Tetragonal Mg2Y4MnCrB2 from first principles

Mg2Y4MnCrB2 was derived from MgY2CrC (P4/mmm) by replacing C by B, then replacing 50% of the Cr by Mn in an ordered pattern.

Method
r2SCAN: meta-GGA DFT (our DFT code), gave the structure
HSE06: hybrid DFT (our DFT code), relaxed for itself
PBEsol: plane-wave DFT (our DFT code), relaxed for itself

Computing times, on virtual CPUs of a shared AMD EPYC server
Method | k-points | One run
r2SCAN (our DFT code) | 6×6×6 | 87 s on 1 CPU
PBEsol (our DFT code) | 6×6×6 | 85 s on 1 CPU
SCAN+rVV10 (VASP) | 6×6×6 | not given
r2SCAN (our DFT code, second run) | 6×6×6 | 69 s on 1 CPU
HSE06 (our DFT code) | 6×6×6 | 73 s on 12 CPUs
PBEsol+DMFT (w2dynamics) | 6×6×6 | not given
One run is the wall time to compute the 10-atom cell from scratch, at fixed geometry with those k-points, plus any analysis of its bands, orbitals and charges, which differs between methods. DMFT's k-points and times are for primitive cells, which can have fewer atoms, and one run covers its bands and all the iterations of its loop.

r2SCAN tends to overstate a metal's moments. The formation energy's elemental references include antiferromagnetic fcc Mn. HSE06 tends to make a metal's bands too wide and its moments too large, so a GGA is often nearer to measurement. The density of states is a broadened average over interpolated bands, and can be 20% or more from the value at the Fermi level itself. Bulk Mg2Y4MnCrB2 was computed with parallel spins. At its relaxed geometry under PBEsol, the lower of two antiparallel starts ends about 80 meV per magnetic atom higher, and no other order was tried. That test may not hold for r2SCAN, which finds much larger moments. A review of the runs doubts the density of states from r2SCAN (our DFT code), r2SCAN (our DFT code, second run), PBEsol (our DFT code), SCAN+rVV10 (VASP) and HSE06 (our DFT code), as the average over energy may be far from the value at the Fermi level itself, and can even change the other way.

Structure
data_Mg2Y4MnCrB2
_symmetry_space_group_name_H-M 'I4/mmm'
_symmetry_Int_Tables_number 139
_cell_length_a 7.352
_cell_length_b 7.352
_cell_length_c 8.21
_cell_angle_alpha 90
_cell_angle_beta 90
_cell_angle_gamma 90
loop_
_atom_site_label
_atom_site_fract_x
_atom_site_fract_y
_atom_site_fract_z
B1 0 0 0.2476
Mg1 0 0.5 0
Mn1 0 0 0
Cr1 0 0 0.5
Y1 0.25 0.25 0.25

Properties
Property | r2SCAN | HSE06 | PBEsol
Formation energy (eV/atom) | −0.127 | −0.094 | 0.013
Spin moment per atom (μB) | 0.47 | 0.47 | 0.44
Volume per atom (Å³) | 22.19 | 22.50 | 20.88
Bulk modulus (GPa) | 66 | 63 | 68
Density of states within 0.4 eV of E_F (states/eV per atom) | 0.58 | 0.50 | 0.76

It has no band gap in r2SCAN. It has none in HSE06 either. Dynamical mean-field theory (PBEsol+DMFT in w2dynamics; U = 4.5 eV and J = 0.7 eV on Cr d; U = 6 eV and J = 0.76 eV on Mn d) describes the paramagnet at 600 K. Such results depend on U and J. The paramagnet is a bad metal, in which d electrons of Mn and Cr scatter too strongly to form quasiparticles, so it has no mass enhancement. It has unscreened d moments of up to 3.0 μB.

Stability
At 0 K, PBEsol finds it unstable, with imaginary vibration at the zone centre (down to 42i cm⁻¹).